Relaxed structures: CuAl2O4

In CuAl2O4, one Al atom in 8 was replaced by Nb or Re. All runs used one cell of 28 atoms, in which the atoms and the lattice relaxed.

Nb substituting for Al in CuAl2O4 (Fd-3m), 1 in 8, spin-polarized, relaxed in PBEsol:
{"group": "P2/m", "cell": {"a": 5.848, "b": 5.711, "c": 8.183, "beta": 91.54}, "sites": [["Al", "1b", 0, 0.5, 0], ["Al", "1e", 0.5, 0.5, 0], ["Al", "1g", 0.5, 0, 0.5], ["Al", "4o", 0.2604, 0.2539, 0.2424], ["Cu", "2m", 0.2631, 0, 0.8759], ["Cu", "2n", 0.2361, 0.5, 0.6407], ["Nb", "1c", 0, 0, 0.5], ["O", "2m", 0.0334, 0, 0.2572], ["O", "2m", 0.4661, 0, 0.2703], ["O", "2n", 0.0419, 0.5, 0.2332], ["O", "2n", 0.4756, 0.5, 0.2335], ["O", "4o", 0.2511, 0.2792, 0.0127], ["O", "4o", 0.2581, 0.2286, 0.4852]]}

Nb substituting for Al in CuAl2O4 (Fd-3m), 1 in 8, spin-polarized, relaxed in r2SCAN:
{"group": "P2/m", "cell": {"a": 5.847, "b": 5.693, "c": 8.227, "beta": 91.74}, "sites": [["Al", "1b", 0, 0.5, 0], ["Al", "1e", 0.5, 0.5, 0], ["Al", "1g", 0.5, 0, 0.5], ["Al", "4o", 0.2606, 0.2539, 0.2426], ["Cu", "2m", 0.2665, 0, 0.8786], ["Cu", "2n", 0.2363, 0.5, 0.642], ["Nb", "1c", 0, 0, 0.5], ["O", "2m", 0.0342, 0, 0.2586], ["O", "2m", 0.466, 0, 0.2717], ["O", "2n", 0.0434, 0.5, 0.2311], ["O", "2n", 0.4762, 0.5, 0.2321], ["O", "4o", 0.2515, 0.2785, 0.0141], ["O", "4o", 0.2589, 0.2283, 0.4842]]}

Re substituting for Al in CuAl2O4 (Fd-3m), 1 in 8, spin-polarized, relaxed in PBEsol:
{"group": "P2/m", "cell": {"a": 5.822, "b": 5.726, "c": 8.155, "beta": 91.34}, "sites": [["Al", "1b", 0, 0.5, 0], ["Al", "1e", 0.5, 0.5, 0], ["Al", "1g", 0.5, 0, 0.5], ["Al", "4o", 0.2589, 0.2557, 0.2421], ["Cu", "2m", 0.2608, 0, 0.8745], ["Cu", "2n", 0.2372, 0.5, 0.6361], ["O", "2m", 0.028, 0, 0.2612], ["O", "2m", 0.4622, 0, 0.2706], ["O", "2n", 0.0404, 0.5, 0.2343], ["O", "2n", 0.4747, 0.5, 0.2353], ["O", "4o", 0.2506, 0.2797, 0.0129], ["O", "4o", 0.2545, 0.2262, 0.4867], ["Re", "1c", 0, 0, 0.5]]}

Re substituting for Al in CuAl2O4 (Fd-3m), 1 in 8, spin-polarized, relaxed in r2SCAN (doubtful):
{"group": "P2/m", "cell": {"a": 5.808, "b": 5.679, "c": 8.245, "beta": 91.82}, "sites": [["Al", "1b", 0, 0.5, 0], ["Al", "1e", 0.5, 0.5, 0], ["Al", "1g", 0.5, 0, 0.5], ["Al", "4o", 0.2603, 0.2532, 0.2432], ["Cu", "2m", 0.262, 0, 0.8784], ["Cu", "2n", 0.234, 0.5, 0.6361], ["O", "2m", 0.0382, 0, 0.2587], ["O", "2m", 0.4714, 0, 0.2712], ["O", "2n", 0.0407, 0.5, 0.2298], ["O", "2n", 0.4786, 0.5, 0.2318], ["O", "4o", 0.2517, 0.2773, 0.0145], ["O", "4o", 0.2589, 0.2279, 0.4802], ["Re", "1c", 0, 0, 0.5]]}
